Relaxed structures: Pb2SSe

In Pb2SSe, a fraction x of the S atoms was replaced by Te. Every composition used one cell of 12 atoms with 3 of these sites, and the atoms and the lattice relaxed.

Pb2SSe (Cm), relaxed in PBE (GPAW):
{"group": "Cm", "cell": {"a": 17.032, "b": 4.22, "c": 10.63, "beta": 111.25}, "sites": [["Pb", "2a", 0.0072, 0.5, 0.4926], ["Pb", "2a", 0.0121, 0, 0.0047], ["Pb", "2a", 0.169, 0.5, 0.3313], ["Pb", "2a", 0.1731, 0, 0.8315], ["Pb", "2a", 0.3337, 0, 0.6559], ["Pb", "2a", 0.3375, 0.5, 0.1585], ["S", "2a", 0.0476, 0, 0.2879], ["S", "2a", 0.1619, 0.5, 0.0043], ["S", "2a", 0.2125, 0.5, 0.6143], ["Se", "2a", 0.322, 0, 0.3439], ["Se", "2a", 0.3834, 0, 0.9572], ["Se", "2a", 0.4901, 0.5, 0.6762]]}

Pb2SSe (Cm), relaxed in revTPSS (VASP):
{"group": "Cm", "cell": {"a": 16.498, "b": 4.176, "c": 10.364, "beta": 110.1}, "sites": [["Pb", "2a", 0.0135, 0.5, 0.4875], ["Pb", "2a", 0.0199, 0, 0.9979], ["Pb", "2a", 0.173, 0.5, 0.3221], ["Pb", "2a", 0.1782, 0, 0.8229], ["Pb", "2a", 0.3392, 0, 0.653], ["Pb", "2a", 0.3452, 0.5, 0.1557], ["S", "2a", 0.0401, 0, 0.296], ["S", "2a", 0.1565, 0.5, 0.0101], ["S", "2a", 0.2051, 0.5, 0.6203], ["Se", "2a", 0.3153, 0, 0.3472], ["Se", "2a", 0.3799, 0, 0.9619], ["Se", "2a", 0.4844, 0.5, 0.6838]]}

Pb6TeS2Se3 (Cm), relaxed in revTPSS (VASP):
{"group": "Cm", "cell": {"a": 16.742, "b": 4.246, "c": 10.492, "beta": 109.84}, "sites": [["Pb", "2a", 0.0064, 0, 0.9922], ["Pb", "2a", 0.0127, 0.5, 0.4871], ["Pb", "2a", 0.1755, 0.5, 0.3323], ["Pb", "2a", 0.1784, 0, 0.8015], ["Pb", "2a", 0.343, 0, 0.6526], ["Pb", "2a", 0.3531, 0.5, 0.1678], ["S", "2a", 0.0452, 0, 0.2961], ["S", "2a", 0.2098, 0.5, 0.6213], ["Se", "2a", 0.3193, 0, 0.3541], ["Se", "2a", 0.37, 0, 0.9638], ["Se", "2a", 0.483, 0.5, 0.6783], ["Te", "2a", 0.1538, 0.5, 0.0112]]}

Pb6Te2SSe3 (Cm), relaxed in PBE (GPAW):
{"group": "Cm", "cell": {"a": 17.48, "b": 4.36, "c": 11.055, "beta": 111.55}, "sites": [["Pb", "2a", 0.0012, 0, 0.008], ["Pb", "2a", 0.0015, 0.5, 0.487], ["Pb", "2a", 0.1633, 0.5, 0.3171], ["Pb", "2a", 0.1747, 0, 0.821], ["Pb", "2a", 0.3423, 0.5, 0.1738], ["Pb", "2a", 0.354, 0, 0.6765], ["S", "2a", 0.0487, 0, 0.2775], ["Se", "2a", 0.322, 0, 0.3431], ["Se", "2a", 0.3768, 0, 0.9588], ["Se", "2a", 0.4942, 0.5, 0.6617], ["Te", "2a", 0.1539, 0.5, 0.0108], ["Te", "2a", 0.2175, 0.5, 0.6231]]}

Pb6Te2SSe3 (Cm), relaxed in revTPSS (VASP):
{"group": "Cm", "cell": {"a": 16.972, "b": 4.341, "c": 10.762, "beta": 111.79}, "sites": [["Pb", "2a", 0.0087, 0.5, 0.4695], ["Pb", "2a", 0.1727, 0.5, 0.3189], ["Pb", "2a", 0.1794, 0, 0.8214], ["Pb", "2a", 0.3491, 0.5, 0.1725], ["Pb", "2a", 0.3622, 0, 0.6556], ["Pb", "2a", 0.4989, 0.5, 0.9997], ["S", "2a", 0.0429, 0, 0.2782], ["Se", "2a", 0.3128, 0, 0.361], ["Se", "2a", 0.3699, 0, 0.9875], ["Se", "2a", 0.4915, 0.5, 0.6512], ["Te", "2a", 0.1444, 0.5, 0.0106], ["Te", "2a", 0.2177, 0.5, 0.6322]]}

Pb2TeSe (Cm), relaxed in r2SCAN (VASP):
{"group": "Cm", "cell": {"a": 17.595, "b": 4.409, "c": 11.065, "beta": 111.01}, "sites": [["Pb", "2a", 0.0022, 0.5, 0.4977], ["Pb", "2a", 0.1695, 0, 0.8213], ["Pb", "2a", 0.1813, 0.5, 0.3272], ["Pb", "2a", 0.3407, 0.5, 0.1646], ["Pb", "2a", 0.3497, 0, 0.6771], ["Pb", "2a", 0.4967, 0.5, 0.9853], ["Se", "2a", 0.3277, 0, 0.337], ["Se", "2a", 0.3759, 0, 0.9529], ["Se", "2a", 0.4919, 0.5, 0.672], ["Te", "2a", 0.0482, 0, 0.2872], ["Te", "2a", 0.1503, 0.5, 0.0101], ["Te", "2a", 0.2162, 0.5, 0.6261]]}

Pb2TeSe (Cm), relaxed in PBE (GPAW):
{"group": "Cm", "cell": {"a": 17.613, "b": 4.429, "c": 11.097, "beta": 110.7}, "sites": [["Pb", "2a", 0.0025, 0.5, 0.4977], ["Pb", "2a", 0.1702, 0, 0.8215], ["Pb", "2a", 0.1814, 0.5, 0.3268], ["Pb", "2a", 0.341, 0.5, 0.164], ["Pb", "2a", 0.3496, 0, 0.6761], ["Pb", "2a", 0.4974, 0.5, 0.9853], ["Se", "2a", 0.3272, 0, 0.3367], ["Se", "2a", 0.3757, 0, 0.9524], ["Se", "2a", 0.4916, 0.5, 0.6734], ["Te", "2a", 0.0479, 0, 0.2882], ["Te", "2a", 0.1503, 0.5, 0.0106], ["Te", "2a", 0.2154, 0.5, 0.6257]]}

Pb2TeSe (Cm), relaxed in revTPSS (VASP):
{"group": "Cm", "cell": {"a": 17.182, "b": 4.387, "c": 10.821, "beta": 110.0}, "sites": [["Pb", "2a", 0.0116, 0.5, 0.4899], ["Pb", "2a", 0.1789, 0, 0.8222], ["Pb", "2a", 0.191, 0.5, 0.3265], ["Pb", "2a", 0.3466, 0.5, 0.1529], ["Pb", "2a", 0.3559, 0, 0.6529], ["Pb", "2a", 0.4979, 0.5, 0.9713], ["Se", "2a", 0.3217, 0, 0.3578], ["Se", "2a", 0.3652, 0, 0.9694], ["Se", "2a", 0.486, 0.5, 0.678], ["Te", "2a", 0.0428, 0, 0.2915], ["Te", "2a", 0.1405, 0.5, 0.014], ["Te", "2a", 0.2122, 0.5, 0.632]]}
